Relaxed structures: WMoO6

Sheets with different numbers of (001) layers were taken from layered WMoO6, stacked as in the bulk. Indices refer to the conventional cell of the ordered crystal (Pm). Each sheet stands free in vacuum, and its atoms and in-plane lattice relaxed.

WMoO6 (Pm), relaxed in vdW-DF (SIESTA):
{"group": "Pm", "cell": {"a": 3.918, "b": 3.738, "c": 7.851, "beta": 102.42}, "sites": [["Mo", "1b", 0.3477, 0.5, 0.2969], ["O", "1a", 0.0915, 0, 0.6682], ["O", "1a", 0.449, 0, 0.3721], ["O", "1a", 0.7152, 0, 0.9252], ["O", "1b", 0.2844, 0.5, 0.0754], ["O", "1b", 0.5568, 0.5, 0.6302], ["O", "1b", 0.9118, 0.5, 0.331], ["W", "1a", 0.6437, 0, 0.701]]}

A sheet of WMoO6 (Pm), 1 layer, relaxed in vdW-DF (SIESTA):
8
Lattice="3.7239 0 0 0 3.8901 0 0 0 19.3197" pbc="T T F"
O 0 2.931 6.372
W 0 3.009 8.089
O 0 0.937 8.364
O 1.862 2.811 8.657
O 0 2.835 10.683
O 1.862 0.809 10.976
Mo 1.862 2.578 11.251
O 1.862 2.69 12.953

A sheet of WMoO6 (Pm), 2 layers, relaxed in vdW-DF (SIESTA):
16
Lattice="3.7299 0 0 0 3.9053 0 0 0 26.406" pbc="T T F"
O 0 2.976 6.054
W 0 3.063 7.771
O 0 0.972 8.039
O 1.865 2.851 8.335
O 0 2.862 10.337
O 1.865 0.829 10.637
Mo 1.865 2.594 10.9
O 1.865 2.717 12.602
O 0 0.752 13.809
W 0 0.839 15.525
O 0 2.654 15.792
O 1.865 0.63 16.088
O 0 0.656 18.089
O 1.865 2.53 18.392
Mo 1.865 0.392 18.656
O 1.865 0.515 20.358
